Relaxed structures: MgHgSi2As4

In MgHgSi2As4, one As atom in 20 was replaced by Se, Sn or Te. All runs used one cell of 40 atoms, in which the atoms and the lattice relaxed.

MgHgSi2As4 (I-4), relaxed in PBEsol:
{"group": "I-4", "cell": {"a": 5.883, "c": 10.867}, "sites": [["As", "8g", 0.2133, 0.2532, 0.377], ["Hg", "2d", 0, 0.5, 0.75], ["Mg", "2a", 0, 0, 0], ["Si", "2b", 0, 0, 0.5], ["Si", "2c", 0, 0.5, 0.25]]}

Se substituting for As in MgHgSi2As4 (I-4), 1 in 20, relaxed in r2SCAN:
40
Lattice="-8.8685 2.9443 5.4032 -2.9512 -8.8683 5.4305 3.008 8.8714 5.4665" pbc="T T T"
Hg -2.968 -0.035 2.632
Si -0.005 2.944 2.713
As -1.273 -1.509 4.051
As -4.57 1.475 4.124
As -1.224 4.422 4.104
Mg -2.972 -2.954 5.4
Si -5.88 0.012 5.432
Si -0.068 0.012 5.372
Si 0.038 5.921 5.432
Mg -2.915 2.981 5.463
As -4.401 -7.169 6.739
As -7.397 1.257 6.742
As -1.499 7.165 6.735
As -4.386 -1.245 6.763
As -1.471 1.267 6.79
As -4.403 4.663 6.78
As 1.553 4.676 6.768
Si -8.858 -0.016 8.099
Si -2.908 5.891 8.14
Hg -5.883 -2.934 8.164
Si -2.941 0.005 8.155
Hg -5.884 2.927 8.161
Hg 0.103 2.931 8.16
As -10.06 -4.472 9.505
As -7.597 -1.431 9.529
As -1.658 -1.427 9.547
As -7.612 4.444 9.513
As -1.639 4.443 9.515
As -4.179 1.455 9.575
As -4.111 7.344 9.572
Mg -11.796 -5.917 10.816
Si -8.833 -2.963 10.846
Mg -5.94 0.044 10.908
Si -2.886 2.963 10.872
Mg -5.877 5.88 10.865
As -10.391 -1.729 12.131
As -4.362 4.231 12.215
Se -7.377 1.802 12.26
Hg -8.962 -0.24 13.747
Si -5.722 2.963 13.65

Se substituting for As in MgHgSi2As4 (I-4), 1 in 20, relaxed in PBEsol:
40
Lattice="-8.8437 2.9394 5.3971 -2.9473 -8.8489 5.4148 2.9936 8.8557 5.4511" pbc="T T T"
Hg -2.951 -0.044 2.637
Si -0.005 2.935 2.71
As -1.27 -1.506 4.05
As -4.556 1.465 4.095
As -1.228 4.42 4.09
Mg -2.973 -2.945 5.39
Si -5.87 0.017 5.417
Si -0.069 0.024 5.368
Mg -2.918 2.979 5.441
Si 0.037 5.915 5.415
As -4.404 -7.165 6.734
As -7.374 1.269 6.734
As -1.489 7.163 6.727
As -4.389 -1.248 6.751
As -1.471 1.282 6.783
As -4.402 4.641 6.776
As 1.537 4.664 6.757
Hg -5.869 -2.93 8.145
Si -8.828 -0.016 8.088
Si -2.941 0.005 8.138
Hg -5.866 2.913 8.145
Hg 0.093 2.936 8.132
Si -2.901 5.88 8.122
As -10.052 -4.452 9.476
As -7.562 -1.438 9.506
As -1.645 -1.431 9.512
As -7.574 4.426 9.489
As -1.63 4.426 9.487
As -4.112 7.338 9.542
As -4.185 1.453 9.557
Mg -11.772 -5.898 10.795
Si -8.813 -2.957 10.822
Si -2.887 2.959 10.845
Mg -5.869 5.884 10.834
Mg -5.94 0.052 10.899
As -10.366 -1.721 12.105
As -4.354 4.243 12.181
Se -7.39 1.791 12.254
Si -5.723 2.971 13.606
Hg -8.936 -0.229 13.691

Sn substituting for As in MgHgSi2As4 (I-4), 1 in 20, relaxed in r2SCAN:
40
Lattice="-8.8493 2.9773 5.4026 -2.9192 -8.9059 5.4381 2.9953 8.9112 5.4879" pbc="T T T"
Mg -0.006 -0.007 0.01
Hg -3.011 0.041 2.679
Si -0.024 2.987 2.703
As -1.298 -1.479 4.039
As -1.239 4.444 4.126
As -4.571 1.554 4.182
Mg -2.948 -2.955 5.409
Si -5.86 0.027 5.449
Si -0.048 0.034 5.376
Si 0.066 5.92 5.449
Mg -2.92 3.028 5.54
As -4.389 -7.183 6.748
As -1.498 -4.634 6.795
As -4.347 -1.22 6.776
As -7.386 1.272 6.755
As -1.459 1.302 6.814
As -4.407 4.743 6.811
As 1.574 4.678 6.788
As -1.431 7.162 6.798
Hg -5.816 -2.973 8.113
Si -8.858 0.02 8.116
Si -2.899 0.03 8.17
Hg 0.116 2.947 8.205
Hg -5.894 2.977 8.163
Si -2.897 5.932 8.193
As -7.617 -1.489 9.453
As -7.622 4.522 9.49
As -10.051 -4.446 9.588
As -1.63 -1.434 9.551
As -4.183 1.476 9.576
As -1.641 4.459 9.557
As -4.1 7.384 9.624
Mg -5.784 -0.231 10.749
Si -8.83 -2.918 10.896
Si -2.901 2.978 10.912
Mg -5.869 5.9 10.878
Sn -7.244 1.664 12.186
As -4.362 4.263 12.255
Hg -8.766 -0.108 13.646
Si -5.753 3.027 13.736

Sn substituting for As in MgHgSi2As4 (I-4), 1 in 20, relaxed in PBEsol:
40
Lattice="-8.8153 2.9584 5.3844 -2.9105 -8.8814 5.4331 2.9943 8.8784 5.4737" pbc="T T T"
Hg -2.997 0.049 2.672
Si -0.026 2.976 2.693
As -1.309 -1.468 4.025
As -1.247 4.431 4.115
As -4.542 1.543 4.17
Mg -2.943 -2.955 5.393
Si -5.839 0.024 5.435
Si -0.037 0.019 5.363
Si 0.072 5.894 5.435
Mg -2.899 3.006 5.543
Mg 2.985 8.86 5.476
As -4.379 -7.176 6.736
As -7.349 1.276 6.747
As -1.489 -4.607 6.794
As -4.33 -1.223 6.764
As -1.426 1.296 6.815
As 1.577 4.649 6.771
As -4.394 4.717 6.795
As -1.408 7.145 6.794
Hg -5.777 -2.955 8.106
Si -8.829 0.015 8.091
Hg -5.861 2.966 8.14
Si -2.883 0.028 8.158
Hg 0.136 2.94 8.187
Si -2.88 5.906 8.174
As -7.594 -1.505 9.418
As -1.614 -1.45 9.524
As -1.621 4.424 9.524
As -7.586 4.488 9.454
As -10.028 -4.444 9.558
As -4.184 1.473 9.557
As -4.088 7.352 9.606
Mg -5.755 -0.267 10.709
Mg -5.842 5.851 10.848
Si -8.805 -2.923 10.871
Si -2.886 2.961 10.89
Sn -7.21 1.627 12.158
As -4.32 4.259 12.244
Hg -8.724 -0.13 13.628
Si -5.716 3.002 13.696

Te substituting for As in MgHgSi2As4 (I-4), 1 in 20, relaxed in r2SCAN:
40
Lattice="-8.9102 2.9661 5.4126 -2.9526 -8.8965 5.44 3.0134 8.9015 5.4812" pbc="T T T"
Hg -2.994 -0.002 2.62
Si -0.02 2.97 2.706
As -1.295 -1.498 4.037
As -1.235 4.44 4.117
As -4.577 1.495 4.152
Si -0.127 0.083 5.316
Mg -2.991 -2.941 5.407
Si -5.905 0.024 5.452
Mg -2.941 3.024 5.495
Si 0.036 5.931 5.458
As -4.41 -7.185 6.74
As -1.538 -4.67 6.738
As -4.405 -1.232 6.783
As -7.43 1.274 6.754
As -1.486 1.302 6.801
As -4.44 4.708 6.805
As 1.559 4.69 6.789
As -1.489 7.168 6.777
Si -8.902 0.004 8.111
Hg -5.889 -2.948 8.18
Si -2.931 0.01 8.164
Hg -5.922 2.948 8.174
Hg 0.109 2.946 8.191
Si -2.931 5.915 8.176
As -7.65 -1.446 9.513
As -7.649 4.5 9.503
As -1.646 4.463 9.539
As -10.099 -4.459 9.551
As -1.669 -1.435 9.582
As -4.169 1.487 9.552
As -4.126 7.361 9.625
Mg -5.839 -0.084 10.782
Si -8.873 -2.942 10.88
Si -2.895 2.978 10.893
Mg -5.911 5.905 10.904
As -4.369 4.259 12.238
Te -7.417 1.717 12.286
Si -5.699 3.036 13.744
Hg -9.051 -0.307 13.867
Mg -8.83 2.969 16.318

Te substituting for As in MgHgSi2As4 (I-4), 1 in 20, relaxed in PBEsol:
40
Lattice="-8.88 2.9536 5.402 -2.9455 -8.8673 5.429 3.0066 8.8729 5.4712" pbc="T T T"
Hg -2.976 -0.01 2.619
Si -0.018 2.957 2.704
As -1.298 -1.492 4.03
As -4.547 1.478 4.134
As -1.239 4.43 4.108
Si -0.123 0.085 5.31
Mg -2.991 -2.929 5.398
Si -5.887 0.025 5.439
Si 0.037 5.914 5.445
Mg -2.937 3.017 5.486
As -4.405 -7.172 6.733
As -1.533 -4.644 6.729
As -7.401 1.281 6.746
As -4.403 -1.236 6.78
As -1.474 1.312 6.798
As -4.436 4.683 6.802
As 1.55 4.67 6.779
As -1.476 7.156 6.771
Si -8.87 0 8.095
Si -2.921 0.009 8.149
Hg -5.871 -2.944 8.168
Hg -5.898 2.93 8.156
Hg 0.118 2.936 8.17
Si -2.917 5.892 8.161
As -10.08 -4.441 9.525
As -7.616 -1.453 9.489
As -4.163 1.489 9.532
As -1.623 4.436 9.511
As -7.606 4.472 9.476
As -1.653 -1.438 9.556
As -4.115 7.338 9.607
Mg -5.824 -0.08 10.761
Si -8.849 -2.934 10.86
Si -2.883 2.97 10.871
Mg -5.896 5.887 10.878
As -4.347 4.261 12.215
Te -7.406 1.703 12.276
Si -5.678 3.025 13.713
Hg -9.009 -0.302 13.827
Mg -8.804 2.957 16.284
